Magnetic moments of Cr3SiP (Pnma)

The starting structure is that of Hf3P2 (Pnma), with Hf replaced by Cr, and the P on one of its sites replaced by Si.

VASP relaxed the atoms and the lattice in PBE, with PBE PAW potentials (Si, P, Cr_pv), a 520 eV cutoff, Gaussian smearing of 0.1 eV and 3×9×3 k-points along the computed cell's own vectors. The spins are collinear and spin–orbit coupling is left out, so no moment has an orbital part. An atom's moment is the part within a sphere round it, so the atoms' moments needn't add up to the cell's. In a test, such moments on V to Ni lay typically 0.2 to 0.4 μB from measured ordered moments. In a test, a search of spin orders like the one below ended with antiparallel spins for three in four known antiferromagnets, and with parallel ones for seven in eight ferromagnets.

Computing times, on virtual CPUs of a shared Intel Xeon server
Method | k-points | Work | Runs | Total CPU time
PBE (VASP) | 3×9×3 | 1 cell of 20 atoms, relaxed | 4 | 1.8 h
A total includes any relaxation, mostly from another method's geometry, and further runs for band edges, spin states, other properties or references, whose cells and meshes can differ.

The PBE formation energy is against the pure elements, each relaxed by the same method, and has no fitted corrections. In a test on known compounds, such values lay typically 0.05 eV per atom from measured enthalpies, and over 0.18 in one case of ten. It doesn't show whether the crystal is stable against other compounds.

The crystal is orthorhombic, Pnma (No. 62), with a = 8.955 Å, b = 2.984 Å, c = 9.161 Å. These and the sites are of the conventional cell, and the computed one has 20 atoms.

Element | Site | Position | Spin moment in PBE (μB)
Si | 4c | 0.1884, 1/4, 0.9836 | −0.03
P | 4c | 0.0389, 1/4, 0.3302 | −0.03
Cr | 4c | 0.2829, 1/4, 0.2669 | 0.86
Cr | 4c | 0.1232, 1/4, 0.5656 | −0.10
Cr | 4c | 0.0457, 3/4, 0.1424 | 0.80

Net spin moment of the 20-atom cell: PBE gives 6.20 μB
Formation energy: PBE gives −0.305 eV/atom
Volume: PBE gives 12.24 Å³ per atom

In PBE the state given has parallel spins, and no gap or one of under 0.1 eV. Its spins started with sizes of 3 μB on Cr. The crystal was first relaxed from a start with parallel spins, and two other patterns of signs were then tried at that geometry. The first state is the one given. The nearest other had antiparallel spins that cancel, and lay 2 meV per atom of Cr above it. So small a difference leaves the true order open. The relaxation kept the symmetry of the atoms and their starting spins. Any distortions of under 0.02 Å were then averaged out.